Relaxed structures: Ti2TaB6

In Ti2TaB6, every Ta atom was replaced by V or Mo. Each began in the structure of Ti2TaB6, and the atoms and the lattice relaxed within its symmetry.

Ti2TaB6 (P6/mmm), relaxed in LDA (VASP):
{"group": "P6/mmm", "cell": {"a": 5.24, "c": 3.198}, "sites": [["B", "6k", 0, 0.3359, 0.5], ["Ta", "1a", 0, 0, 0], ["Ti", "2c", "1/3", "2/3", 0]]}

Ti2TaB6 (P6/mmm), relaxed in r2SCAN-L (VASP):
{"group": "P6/mmm", "cell": {"a": 5.28, "c": 3.26}, "sites": [["B", "6k", 0, 0.3358, 0.5], ["Ta", "1a", 0, 0, 0], ["Ti", "2c", "1/3", "2/3", 0]]}

Ti2TaB6 (P6/mmm), relaxed in MS2 (GPAW):
{"group": "P6/mmm", "cell": {"a": 5.254, "c": 3.262}, "sites": [["B", "6k", 0, 0.3353, 0.5], ["Ta", "1a", 0, 0, 0], ["Ti", "2c", "1/3", "2/3", 0]]}

Ti2VB6 (P6/mmm), relaxed in PBEsol (our DFT code):
{"group": "P6/mmm", "cell": {"a": 5.205, "c": 3.116}, "sites": [["B", "6k", 0, 0.3318, 0.5], ["Ti", "2c", "1/3", "2/3", 0], ["V", "1a", 0, 0, 0]]}

Ti2VB6 (P6/mmm), relaxed in LDA (VASP):
{"group": "P6/mmm", "cell": {"a": 5.173, "c": 3.094}, "sites": [["B", "6k", 0, 0.3317, 0.5], ["Ti", "2c", "1/3", "2/3", 0], ["V", "1a", 0, 0, 0]]}

Ti2VB6 (P6/mmm), relaxed in r2SCAN-L (VASP):
{"group": "P6/mmm", "cell": {"a": 5.215, "c": 3.164}, "sites": [["B", "6k", 0, 0.3317, 0.5], ["Ti", "2c", "1/3", "2/3", 0], ["V", "1a", 0, 0, 0]]}

Ti2VB6 (P6/mmm), relaxed in MS2 (GPAW):
{"group": "P6/mmm", "cell": {"a": 5.196, "c": 3.173}, "sites": [["B", "6k", 0, 0.3318, 0.5], ["Ti", "2c", "1/3", "2/3", 0], ["V", "1a", 0, 0, 0]]}

Ti2MoB6 (P6/mmm), relaxed in PBEsol (our DFT code):
{"group": "P6/mmm", "cell": {"a": 5.258, "c": 3.16}, "sites": [["B", "6k", 0, 0.3353, 0.5], ["Mo", "1a", 0, 0, 0], ["Ti", "2c", "1/3", "2/3", 0]]}

Ti2MoB6 (P6/mmm), relaxed in LDA (VASP):
{"group": "P6/mmm", "cell": {"a": 5.227, "c": 3.142}, "sites": [["B", "6k", 0, 0.3355, 0.5], ["Mo", "1a", 0, 0, 0], ["Ti", "2c", "1/3", "2/3", 0]]}
